Relaxed structures: C6H18Si2Te

In C6H18Si2Te, every Te atom was replaced by S, Se or Po. Each began in the structure of C6H18Si2Te, and the atoms and the lattice relaxed within its symmetry.

C6H18Si2Te (C2/c), relaxed in HSE06+D3 (VASP):
{"group": "C2/c", "cell": {"a": 9.461, "b": 11.043, "c": 11.598, "beta": 103.96}, "sites": [["C", "8f", 0.104, 0.2589, 0.609], ["C", "8f", 0.1982, 0.0194, 0.3676], ["C", "8f", 0.1999, 0.1731, 0.1483], ["H", "8f", 0.0274, 0.2062, 0.6454], ["H", "8f", 0.0466, 0.2934, 0.5222], ["H", "8f", 0.1094, 0.0738, 0.3857], ["H", "8f", 0.1167, 0.2345, 0.1658], ["H", "8f", 0.1453, 0.0996, 0.0918], ["H", "8f", 0.1506, 0.0574, 0.8126], ["H", "8f", 0.1901, 0.1975, 0.5966], ["H", "8f", 0.2347, 0.2768, 0.9011], ["H", "8f", 0.2363, 0.4852, 0.0481], ["Si", "8f", 0.188, 0.3858, 0.708], ["Te", "4e", 0, 0.4698, 0.25]]}

C6H18Si2Te (C2/c), relaxed in rVV10 (our DFT code):
{"group": "C2/c", "cell": {"a": 9.398, "b": 10.915, "c": 11.563, "beta": 104.16}, "sites": [["C", "8f", 0.1036, 0.2583, 0.6091], ["C", "8f", 0.1938, 0.0166, 0.3698], ["C", "8f", 0.1948, 0.1708, 0.1457], ["H", "8f", 0.0253, 0.206, 0.6462], ["H", "8f", 0.0454, 0.2929, 0.5211], ["H", "8f", 0.1044, 0.0725, 0.3882], ["H", "8f", 0.1099, 0.2334, 0.1619], ["H", "8f", 0.1403, 0.0954, 0.0891], ["H", "8f", 0.1448, 0.0621, 0.8153], ["H", "8f", 0.1898, 0.1946, 0.597], ["H", "8f", 0.2387, 0.2785, 0.9042], ["H", "8f", 0.2391, 0.4825, 0.0449], ["Si", "8f", 0.1909, 0.3883, 0.7082], ["Te", "4e", 0, 0.4614, 0.25]]}

C6H18Si2Te (C2/c), relaxed in r2SCAN+D3(BJ) (our DFT code):
{"group": "C2/c", "cell": {"a": 9.437, "b": 10.923, "c": 11.592, "beta": 104.3}, "sites": [["C", "8f", 0.1019, 0.2586, 0.6101], ["C", "8f", 0.198, 0.0185, 0.3673], ["C", "8f", 0.1986, 0.1723, 0.1465], ["H", "8f", 0.0247, 0.2059, 0.6462], ["H", "8f", 0.0441, 0.2933, 0.523], ["H", "8f", 0.1093, 0.0737, 0.3853], ["H", "8f", 0.1148, 0.2343, 0.163], ["H", "8f", 0.1442, 0.0977, 0.0901], ["H", "8f", 0.1498, 0.0593, 0.8124], ["H", "8f", 0.1876, 0.196, 0.5978], ["H", "8f", 0.236, 0.2772, 0.903], ["H", "8f", 0.2361, 0.4839, 0.0481], ["Si", "8f", 0.1881, 0.3869, 0.7093], ["Te", "4e", 0, 0.4658, 0.25]]}

C6H18Si2Te (C2/c), relaxed in r2SCAN+rVV10 (our DFT code):
{"group": "C2/c", "cell": {"a": 9.421, "b": 10.939, "c": 11.557, "beta": 104.06}, "sites": [["C", "8f", 0.1026, 0.258, 0.6087], ["C", "8f", 0.1969, 0.0189, 0.3675], ["C", "8f", 0.1993, 0.1737, 0.1471], ["H", "8f", 0.0256, 0.2046, 0.645], ["H", "8f", 0.0447, 0.2928, 0.5215], ["H", "8f", 0.1075, 0.0737, 0.3857], ["H", "8f", 0.1156, 0.2358, 0.1644], ["H", "8f", 0.1444, 0.0996, 0.0902], ["H", "8f", 0.1492, 0.0587, 0.8121], ["H", "8f", 0.189, 0.1959, 0.5961], ["H", "8f", 0.2349, 0.2757, 0.9025], ["H", "8f", 0.2374, 0.4841, 0.0477], ["Si", "8f", 0.1882, 0.3859, 0.7084], ["Te", "4e", 0, 0.4667, 0.25]]}

C6H18Si2S (C2/c), relaxed in HSE06+D3 (VASP):
{"group": "C2/c", "cell": {"a": 8.933, "b": 10.842, "c": 11.481, "beta": 101.58}, "sites": [["C", "8f", 0.0972, 0.256, 0.6061], ["C", "8f", 0.1971, 0.1712, 0.1577], ["C", "8f", 0.2152, 0.008, 0.3755], ["H", "8f", 0.02, 0.1967, 0.6434], ["H", "8f", 0.0358, 0.2893, 0.52], ["H", "8f", 0.1105, 0.2323, 0.1815], ["H", "8f", 0.1198, 0.0574, 0.4005], ["H", "8f", 0.1395, 0.0949, 0.1051], ["H", "8f", 0.169, 0.0693, 0.8186], ["H", "8f", 0.1928, 0.1989, 0.5916], ["H", "8f", 0.2125, 0.4715, 0.0439], ["H", "8f", 0.2404, 0.2769, 0.8983], ["S", "4e", 0, 0.496, 0.25], ["Si", "8f", 0.1752, 0.3872, 0.7048]]}

C6H18Si2S (C2/c), relaxed in rVV10 (our DFT code):
{"group": "C2/c", "cell": {"a": 8.888, "b": 10.711, "c": 11.407, "beta": 101.21}, "sites": [["C", "8f", 0.0991, 0.2538, 0.6037], ["C", "8f", 0.1943, 0.173, 0.1565], ["C", "8f", 0.2096, 0.006, 0.377], ["H", "8f", 0.0201, 0.1936, 0.6409], ["H", "8f", 0.0386, 0.2878, 0.5164], ["H", "8f", 0.1067, 0.2356, 0.1805], ["H", "8f", 0.1129, 0.0562, 0.4022], ["H", "8f", 0.136, 0.0956, 0.1031], ["H", "8f", 0.1635, 0.0728, 0.8195], ["H", "8f", 0.1958, 0.1953, 0.5894], ["H", "8f", 0.2182, 0.4688, 0.0414], ["H", "8f", 0.2419, 0.2742, 0.9003], ["S", "4e", 0, 0.4917, 0.25], ["Si", "8f", 0.178, 0.3872, 0.7041]]}

C6H18Si2S (C2/c), relaxed in r2SCAN+D3(BJ) (our DFT code):
{"group": "C2/c", "cell": {"a": 8.912, "b": 10.733, "c": 11.417, "beta": 101.45}, "sites": [["C", "8f", 0.0965, 0.2553, 0.6056], ["C", "8f", 0.1976, 0.1718, 0.1566], ["C", "8f", 0.2134, 0.0072, 0.3757], ["H", "8f", 0.0187, 0.1957, 0.6428], ["H", "8f", 0.0357, 0.2889, 0.5189], ["H", "8f", 0.1107, 0.2337, 0.1802], ["H", "8f", 0.1177, 0.0572, 0.4007], ["H", "8f", 0.1399, 0.0949, 0.1034], ["H", "8f", 0.1674, 0.071, 0.8188], ["H", "8f", 0.192, 0.1971, 0.591], ["H", "8f", 0.2146, 0.4703, 0.0433], ["H", "8f", 0.2394, 0.2758, 0.8997], ["S", "4e", 0, 0.4931, 0.25], ["Si", "8f", 0.1755, 0.3875, 0.7049]]}

C6H18Si2S (C2/c), relaxed in r2SCAN+rVV10 (our DFT code):
{"group": "C2/c", "cell": {"a": 8.926, "b": 10.707, "c": 11.434, "beta": 101.73}, "sites": [["C", "8f", 0.0957, 0.2552, 0.6061], ["C", "8f", 0.1975, 0.1711, 0.156], ["C", "8f", 0.2143, 0.0068, 0.3753], ["H", "8f", 0.0185, 0.1951, 0.6434], ["H", "8f", 0.034, 0.289, 0.5195], ["H", "8f", 0.1105, 0.233, 0.1795], ["H", "8f", 0.1189, 0.0571, 0.4002], ["H", "8f", 0.1397, 0.0938, 0.1029], ["H", "8f", 0.1678, 0.0718, 0.8184], ["H", "8f", 0.1912, 0.1972, 0.5912], ["H", "8f", 0.2135, 0.4698, 0.0435], ["H", "8f", 0.2402, 0.2762, 0.9005], ["S", "4e", 0, 0.4919, 0.25], ["Si", "8f", 0.175, 0.388, 0.7054]]}

C6H18Si2Se (C2/c), relaxed in HSE06+D3 (VASP):
{"group": "C2/c", "cell": {"a": 9.104, "b": 10.867, "c": 11.539, "beta": 102.52}, "sites": [["C", "8f", 0.0999, 0.2572, 0.6072], ["C", "8f", 0.199, 0.1732, 0.153], ["C", "8f", 0.2053, 0.0129, 0.3706], ["H", "8f", 0.0209, 0.2006, 0.6427], ["H", "8f", 0.0418, 0.292, 0.5206], ["H", "8f", 0.1124, 0.0657, 0.3917], ["H", "8f", 0.1134, 0.235, 0.1739], ["H", "8f", 0.1424, 0.0978, 0.0987], ["H", "8f", 0.158, 0.0644, 0.8145], ["H", "8f", 0.192, 0.1976, 0.5944], ["H", "8f", 0.2264, 0.477, 0.0467], ["H", "8f", 0.2362, 0.2755, 0.8999], ["Se", "4e", 0, 0.4842, 0.25], ["Si", "8f", 0.1807, 0.3865, 0.7069]]}

C6H18Si2Se (C2/c), relaxed in rVV10 (our DFT code):
{"group": "C2/c", "cell": {"a": 9.076, "b": 10.695, "c": 11.514, "beta": 102.5}, "sites": [["C", "8f", 0.1, 0.2554, 0.6064], ["C", "8f", 0.1969, 0.173, 0.1506], ["C", "8f", 0.1999, 0.0114, 0.3715], ["H", "8f", 0.0192, 0.199, 0.6423], ["H", "8f", 0.0423, 0.2908, 0.5188], ["H", "8f", 0.1065, 0.0666, 0.392], ["H", "8f", 0.1101, 0.2367, 0.1704], ["H", "8f", 0.1402, 0.0962, 0.0952], ["H", "8f", 0.1515, 0.0683, 0.8161], ["H", "8f", 0.192, 0.1931, 0.594], ["H", "8f", 0.2318, 0.4756, 0.0446], ["H", "8f", 0.2363, 0.2748, 0.902], ["Se", "4e", 0, 0.4765, 0.25], ["Si", "8f", 0.1831, 0.3877, 0.7069]]}

C6H18Si2Se (C2/c), relaxed in r2SCAN+D3(BJ) (our DFT code):
{"group": "C2/c", "cell": {"a": 9.096, "b": 10.728, "c": 11.505, "beta": 102.72}, "sites": [["C", "8f", 0.0985, 0.2566, 0.6073], ["C", "8f", 0.1991, 0.173, 0.1516], ["C", "8f", 0.2051, 0.0111, 0.3701], ["H", "8f", 0.0193, 0.1995, 0.6425], ["H", "8f", 0.0404, 0.2917, 0.5203], ["H", "8f", 0.112, 0.0645, 0.3912], ["H", "8f", 0.1134, 0.2356, 0.1722], ["H", "8f", 0.1422, 0.0968, 0.0968], ["H", "8f", 0.1579, 0.0674, 0.814], ["H", "8f", 0.1904, 0.1958, 0.5945], ["H", "8f", 0.2266, 0.4748, 0.0468], ["H", "8f", 0.2362, 0.2751, 0.9014], ["Se", "4e", 0, 0.4802, 0.25], ["Si", "8f", 0.1804, 0.3875, 0.7074]]}

C6H18Si2Se (C2/c), relaxed in r2SCAN+rVV10 (our DFT code):
{"group": "C2/c", "cell": {"a": 9.097, "b": 10.72, "c": 11.506, "beta": 102.73}, "sites": [["C", "8f", 0.0983, 0.2567, 0.6069], ["C", "8f", 0.1988, 0.1729, 0.1518], ["C", "8f", 0.2055, 0.0105, 0.3702], ["H", "8f", 0.0196, 0.199, 0.6423], ["H", "8f", 0.0395, 0.292, 0.52], ["H", "8f", 0.1122, 0.0636, 0.3916], ["H", "8f", 0.1131, 0.2355, 0.1727], ["H", "8f", 0.1418, 0.0965, 0.0971], ["H", "8f", 0.1583, 0.0679, 0.8136], ["H", "8f", 0.1904, 0.1962, 0.5936], ["H", "8f", 0.2259, 0.4737, 0.0469], ["H", "8f", 0.2368, 0.275, 0.9015], ["Se", "4e", 0, 0.4799, 0.25], ["Si", "8f", 0.1803, 0.3877, 0.7072]]}

C6H18Si2Po (C2/c), relaxed in rVV10 (our DFT code):
{"group": "C2/c", "cell": {"a": 9.552, "b": 10.992, "c": 11.58, "beta": 104.44}, "sites": [["C", "8f", 0.1064, 0.2567, 0.6104], ["C", "8f", 0.1912, 0.0213, 0.3691], ["C", "8f", 0.1949, 0.1723, 0.1439], ["H", "8f", 0.0296, 0.2054, 0.6481], ["H", "8f", 0.0483, 0.291, 0.5225], ["H", "8f", 0.1035, 0.0774, 0.3869], ["H", "8f", 0.1106, 0.2346, 0.1586], ["H", "8f", 0.1415, 0.0973, 0.0871], ["H", "8f", 0.1423, 0.0568, 0.8145], ["H", "8f", 0.1907, 0.193, 0.5982], ["H", "8f", 0.2389, 0.2774, 0.9051], ["H", "8f", 0.2431, 0.4874, 0.0453], ["Po", "4e", 0, 0.4567, 0.25], ["Si", "8f", 0.1939, 0.3861, 0.709]]}

C6H18Si2Po (C2/c), relaxed in r2SCAN+D3(BJ) (our DFT code):
{"group": "C2/c", "cell": {"a": 9.556, "b": 11.029, "c": 11.614, "beta": 104.38}, "sites": [["C", "8f", 0.1044, 0.2573, 0.6117], ["C", "8f", 0.1947, 0.0234, 0.3666], ["C", "8f", 0.1992, 0.1734, 0.1452], ["H", "8f", 0.0281, 0.206, 0.6484], ["H", "8f", 0.0469, 0.2912, 0.5246], ["H", "8f", 0.1074, 0.079, 0.3839], ["H", "8f", 0.1156, 0.235, 0.1599], ["H", "8f", 0.146, 0.0995, 0.0886], ["H", "8f", 0.1463, 0.0538, 0.8125], ["H", "8f", 0.1883, 0.1945, 0.5993], ["H", "8f", 0.235, 0.2768, 0.9032], ["H", "8f", 0.2408, 0.4896, 0.0485], ["Po", "4e", 0, 0.461, 0.25], ["Si", "8f", 0.1907, 0.3848, 0.7096]]}

C6H18Si2Po (C2/c), relaxed in r2SCAN+rVV10 (our DFT code):
{"group": "C2/c", "cell": {"a": 9.559, "b": 10.995, "c": 11.614, "beta": 104.42}, "sites": [["C", "8f", 0.1038, 0.2568, 0.6112], ["C", "8f", 0.1942, 0.0236, 0.3659], ["C", "8f", 0.2002, 0.1743, 0.145], ["H", "8f", 0.0275, 0.2051, 0.6479], ["H", "8f", 0.0463, 0.2913, 0.5241], ["H", "8f", 0.1067, 0.0795, 0.3829], ["H", "8f", 0.1167, 0.2363, 0.1599], ["H", "8f", 0.146, 0.0539, 0.8114], ["H", "8f", 0.1467, 0.1003, 0.088], ["H", "8f", 0.1878, 0.1939, 0.5987], ["H", "8f", 0.2336, 0.2757, 0.9032], ["H", "8f", 0.2416, 0.4894, 0.049], ["Po", "4e", 0, 0.4604, 0.25], ["Si", "8f", 0.1903, 0.3845, 0.7097]]}
